Relaxed structures: Sr5Cl2Br8

In Sr5Cl2Br8, every Sr atom was replaced by Ca or Ba. Each began in the structure of Sr5Cl2Br8, and the atoms and the lattice relaxed within its symmetry.

Sr5Cl2Br8 (P4/n), relaxed in PBEsol:
{"group": "P4/n", "origin": 2, "cell": {"a": 11.354, "c": 6.93}, "sites": [["Br", "8g", 0.0362, 0.3415, 0.6283], ["Br", "8g", 0.0402, 0.1604, 0.1096], ["Cl", "2a", 0.25, 0.75, 0], ["Cl", "2b", 0.25, 0.75, 0.5], ["Sr", "2c", 0.25, 0.25, 0.8623], ["Sr", "8g", 0.0962, 0.6059, 0.7508]]}

Ca5Cl2Br8 (P4/n), held on the lattice of Sr5Cl2Br8, relaxed in PBEsol:
{"group": "P4/n", "origin": 2, "cell": {"a": 11.354, "c": 6.93}, "sites": [["Br", "8g", 0.0408, 0.1616, 0.0766], ["Br", "8g", 0.0459, 0.3612, 0.6093], ["Ca", "2c", 0.25, 0.25, 0.8227], ["Ca", "8g", 0.0863, 0.6161, 0.756], ["Cl", "2a", 0.25, 0.75, 0], ["Cl", "2b", 0.25, 0.75, 0.5]]}
